Computed properties of Li4Fe4P2SbAs (I4mm)

This crystal was built from Li2Fe2PAs (P4mm; itself made from LiFeP by substitution) by replacing 50% of the As by Sb in an ordered pattern.

How was it computed?
GPAW relaxed the cell in PBEsol, with GPAW's PBE PAW data sets, plane waves to 550 eV, Gaussian smearing of 0.1 eV. A copy was also relaxed with the machine-learned potential PET-OMat-S.

Computing times, on virtual CPUs of a shared server
Method | k-points | One run
PBEsol (GPAW) | 6×6×6 | 1.8 min on 8 CPUs
PET-OMat-S | n/a | under 1 s on 1 CPU
One run is the wall time to compute the 12-atom cell from scratch, at fixed geometry with those k-points, plus any analysis of its bands, orbitals and charges, which differs between methods.

The density of states is a broadened average over interpolated bands, and can be 20% or more from the value at the Fermi level itself. The formation energy's elemental references include orthorhombic P. The spins were started parallel, and another order may lie lower. A review of the runs doubts the density of states, as the average over energy may be far from the value at the Fermi level itself, and can even change the other way.

Where are the atoms?
The crystal is tetragonal, I4mm (No. 107), with a = 5.315 Å, c = 12.198 Å. Its sites are Li 2a (0, 0, 0.1610), 2a (0, 0, 0.6703), 4b (0, 1/2, 0.3282); P 4b (0, 1/2, 0.1021); Fe 8c (0.247, 0.247, 0.0089); Sb 2a (0, 0, 0.3792); As 2a (0, 0, 0.8932).

What does the calculation predict?
Formation energy (eV/atom): PBEsol gives −0.497, PET-OMat-S gives −0.464
Spin moment per atom (μB): PBEsol gives 0.08
Volume per atom (Å³): PBEsol gives 14.36, PET-OMat-S gives 14.73
Bulk modulus (GPa): PET-OMat-S gives 59
Density of states within 0.4 eV of E_F (states/eV per atom): PBEsol gives 0.57

It has no band gap in PBEsol, and the states at the Fermi level are mainly Fe d.

What is known of its stability?
At 0 K, PET-OMat-S finds no imaginary vibration in a supercell of 48 atoms. Its PBEsol energy of mixing from Li2Fe2PAs and Li2Fe2PSb in the P4mm structure is +6 meV/atom.